Relaxed structures: Be2SnSiP4

In Be2SnSiP4, one Si atom in 5 was replaced by Ga or In. All runs used one cell of 40 atoms, in which the atoms and the lattice relaxed.

Ga substituting for Si in Be2SnSiP4 (I-4), 1 in 5, relaxed in r2SCAN (our DFT code):
{"group": "I-4", "cell": {"a": 11.78, "c": 10.56}, "sites": [["Be", "2b", 0, 0, 0.5], ["Be", "2c", 0, 0.5, 0.25], ["Be", "8g", 0.099, 0.6991, 0.0022], ["Be", "8g", 0.1022, 0.2004, 0.7483], ["Ga", "2a", 0, 0, 0], ["P", "8g", 0.0332, 0.8479, 0.6178], ["P", "8g", 0.0463, 0.367, 0.3837], ["P", "8g", 0.0528, 0.3326, 0.8821], ["P", "8g", 0.0699, 0.8471, 0.1211], ["P", "8g", 0.2343, 0.2501, 0.6157], ["Si", "8g", 0.1011, 0.7005, 0.5006], ["Sn", "2d", 0, 0.5, 0.75], ["Sn", "8g", 0.0981, 0.2005, 0.2498]]}

Ga substituting for Si in Be2SnSiP4 (I-4), 1 in 5, relaxed in PBEsol (our DFT code):
{"group": "I-4", "cell": {"a": 11.711, "c": 10.509}, "sites": [["Be", "2b", 0, 0, 0.5], ["Be", "2c", 0, 0.5, 0.25], ["Be", "8g", 0.0987, 0.6988, 0.002], ["Be", "8g", 0.1022, 0.2006, 0.7481], ["Ga", "2a", 0, 0, 0], ["P", "8g", 0.0317, 0.8485, 0.6176], ["P", "8g", 0.0468, 0.3684, 0.3839], ["P", "8g", 0.0522, 0.3311, 0.8822], ["P", "8g", 0.0713, 0.8467, 0.1208], ["P", "8g", 0.2329, 0.251, 0.6155], ["Si", "8g", 0.1012, 0.7006, 0.5006], ["Sn", "2d", 0, 0.5, 0.75], ["Sn", "8g", 0.0981, 0.2005, 0.2498]]}

Ga substituting for Si in Be2SnSiP4 (I-4), 1 in 5, relaxed in HSE06 (VASP):
{"group": "I-4", "cell": {"a": 11.717, "c": 10.566}, "sites": [["Be", "2b", 0, 0, 0.5], ["Be", "2c", 0, 0.5, 0.25], ["Be", "8g", 0.0989, 0.6992, 0.002], ["Be", "8g", 0.1024, 0.2004, 0.7479], ["Ga", "2a", 0, 0, 0], ["P", "8g", 0.0332, 0.8479, 0.6176], ["P", "8g", 0.0466, 0.3674, 0.384], ["P", "8g", 0.0525, 0.3323, 0.8819], ["P", "8g", 0.0701, 0.8467, 0.1216], ["P", "8g", 0.2343, 0.2502, 0.6156], ["Si", "8g", 0.1012, 0.7003, 0.5007], ["Sn", "2d", 0, 0.5, 0.75], ["Sn", "8g", 0.0981, 0.2008, 0.2501]]}

In substituting for Si in Be2SnSiP4 (I-4), 1 in 5, relaxed in r2SCAN (our DFT code):
{"group": "I-4", "cell": {"a": 11.827, "c": 10.603}, "sites": [["Be", "2b", 0, 0, 0.5], ["Be", "2c", 0, 0.5, 0.25], ["Be", "8g", 0.0976, 0.6965, 0.0024], ["Be", "8g", 0.1034, 0.2022, 0.7453], ["In", "2a", 0, 0, 0], ["P", "8g", 0.0335, 0.8479, 0.6175], ["P", "8g", 0.0446, 0.3675, 0.3852], ["P", "8g", 0.0535, 0.3326, 0.8812], ["P", "8g", 0.0731, 0.8377, 0.1291], ["P", "8g", 0.2353, 0.2521, 0.6138], ["Si", "8g", 0.1022, 0.7008, 0.5013], ["Sn", "2d", 0, 0.5, 0.75], ["Sn", "8g", 0.099, 0.2021, 0.2521]]}

In substituting for Si in Be2SnSiP4 (I-4), 1 in 5, relaxed in PBEsol (our DFT code):
{"group": "I-4", "cell": {"a": 11.756, "c": 10.549}, "sites": [["Be", "2b", 0, 0, 0.5], ["Be", "2c", 0, 0.5, 0.25], ["Be", "8g", 0.0972, 0.6962, 0.0021], ["Be", "8g", 0.1033, 0.2025, 0.7451], ["In", "2a", 0, 0, 0], ["P", "8g", 0.032, 0.8485, 0.6172], ["P", "8g", 0.045, 0.369, 0.3854], ["P", "8g", 0.053, 0.3311, 0.8812], ["P", "8g", 0.0745, 0.8373, 0.1289], ["P", "8g", 0.2339, 0.2531, 0.6136], ["Si", "8g", 0.1024, 0.701, 0.5012], ["Sn", "2d", 0, 0.5, 0.75], ["Sn", "8g", 0.0991, 0.2021, 0.2522]]}

In substituting for Si in Be2SnSiP4 (I-4), 1 in 5, relaxed in HSE06 (our DFT code):
{"group": "I-4", "cell": {"a": 11.777, "c": 10.607}, "sites": [["Be", "2b", 0, 0, 0.5], ["Be", "2c", 0, 0.5, 0.25], ["Be", "8g", 0.0975, 0.6968, 0.0022], ["Be", "8g", 0.1035, 0.2022, 0.745], ["In", "2a", 0, 0, 0], ["P", "8g", 0.0334, 0.8481, 0.6174], ["P", "8g", 0.045, 0.368, 0.3854], ["P", "8g", 0.0532, 0.3323, 0.8809], ["P", "8g", 0.0732, 0.8376, 0.1293], ["P", "8g", 0.2353, 0.2522, 0.6139], ["Si", "8g", 0.1022, 0.7006, 0.5013], ["Sn", "2d", 0, 0.5, 0.75], ["Sn", "8g", 0.0991, 0.2024, 0.2524]]}
